Relaxed structures: InGaAs2

The Ga and In atoms of InGaAs2 were arranged in different patterns on the sites that they share. All patterns used one cell of 12 atoms with 6 of these sites, and the atoms and the lattice relaxed.

InGaAs2 (Cm), Cm order with 61% unlike pairs, relaxed in r2SCAN (VASP):
{"group": "Cm", "cell": {"a": 21.595, "b": 4.159, "c": 7.234, "beta": 109.29}, "sites": [["As", "2a", 0.0364, 0.5, 0.1895], ["As", "2a", 0.0467, 0, 0.7246], ["As", "2a", 0.205, 0.5, 0.0248], ["As", "2a", 0.2118, 0, 0.5614], ["As", "2a", 0.3718, 0, 0.3887], ["As", "2a", 0.3779, 0.5, 0.8625], ["Ga", "2a", 0.1672, 0, 0.8345], ["Ga", "2a", 0.3336, 0, 0.6723], ["Ga", "2a", 0.4997, 0.5, 0.9926], ["In", "2a", 0.0001, 0.5, 0.5036], ["In", "2a", 0.1663, 0.5, 0.3339], ["In", "2a", 0.3334, 0.5, 0.1617]]}

InGaAs2 (Cm), Cm order with 61% unlike pairs, relaxed in PBE (GPAW):
{"group": "Cm", "cell": {"a": 21.898, "b": 4.218, "c": 7.327, "beta": 109.36}, "sites": [["As", "2a", 0.1222, 0, 0.1363], ["As", "2a", 0.128, 0.5, 0.6131], ["As", "2a", 0.2884, 0.5, 0.4406], ["As", "2a", 0.2948, 0, 0.9741], ["As", "2a", 0.4539, 0.5, 0.2768], ["As", "2a", 0.463, 0, 0.808], ["Ga", "2a", 0.0001, 0, 0.0058], ["Ga", "2a", 0.1663, 0.5, 0.328], ["Ga", "2a", 0.333, 0.5, 0.1661], ["In", "2a", 0, 0.5, 0.4965], ["In", "2a", 0.1667, 0, 0.8385], ["In", "2a", 0.3336, 0, 0.6662]]}

InGaAs2 (Cm), relaxed in r2SCAN (VASP):
{"group": "Cm", "cell": {"a": 7.207, "b": 4.168, "c": 7.232, "beta": 109.35}, "sites": [["As", "2a", 0.1197, 0, 0.3648], ["As", "2a", 0.129, 0.5, 0.8945], ["Ga", "2a", 0.4996, 0.5, 0.0061], ["In", "2a", 0.0006, 0.5, 0.5072]]}

InGaAs2 (Cm), relaxed in PBE (GPAW):
{"group": "Cm", "cell": {"a": 7.305, "b": 4.229, "c": 7.326, "beta": 109.35}, "sites": [["As", "2a", 0.3712, 0, 0.1066], ["As", "2a", 0.3802, 0.5, 0.6336], ["Ga", "2a", 0.0001, 0, 0.9942], ["In", "2a", 0.4997, 0, 0.4929]]}

InGaAs2 (Cm), Cm order with 44% unlike pairs, relaxed in r2SCAN (VASP):
{"group": "Cm", "cell": {"a": 21.672, "b": 4.165, "c": 7.217, "beta": 109.43}, "sites": [["As", "2a", 0.1251, 0, 0.1311], ["As", "2a", 0.1311, 0.5, 0.6366], ["As", "2a", 0.2844, 0, 0.9582], ["As", "2a", 0.2858, 0.5, 0.4569], ["As", "2a", 0.4604, 0.5, 0.2847], ["As", "2a", 0.4625, 0, 0.8158], ["Ga", "2a", 0.0034, 0, 0.0094], ["Ga", "2a", 0.1652, 0.5, 0.3358], ["Ga", "2a", 0.1652, 0, 0.8394], ["In", "2a", 0.0029, 0.5, 0.5093], ["In", "2a", 0.3322, 0.5, 0.1689], ["In", "2a", 0.3326, 0, 0.6742]]}

InGaAs2 (Cm), Cm order with 44% unlike pairs, relaxed in PBE (GPAW):
{"group": "Cm", "cell": {"a": 21.962, "b": 4.225, "c": 7.316, "beta": 109.45}, "sites": [["As", "2a", 0.1251, 0, 0.1191], ["As", "2a", 0.1307, 0.5, 0.6253], ["As", "2a", 0.2852, 0, 0.6116], ["As", "2a", 0.2864, 0.5, 0.1152], ["As", "2a", 0.4603, 0.5, 0.6345], ["As", "2a", 0.4621, 0, 0.1101], ["Ga", "2a", 0.0031, 0, 0.997], ["Ga", "2a", 0.1653, 0.5, 0.9947], ["Ga", "2a", 0.1653, 0, 0.4911], ["In", "2a", 0.0029, 0.5, 0.4965], ["In", "2a", 0.3323, 0.5, 0.4954], ["In", "2a", 0.3327, 0, 0.9914]]}
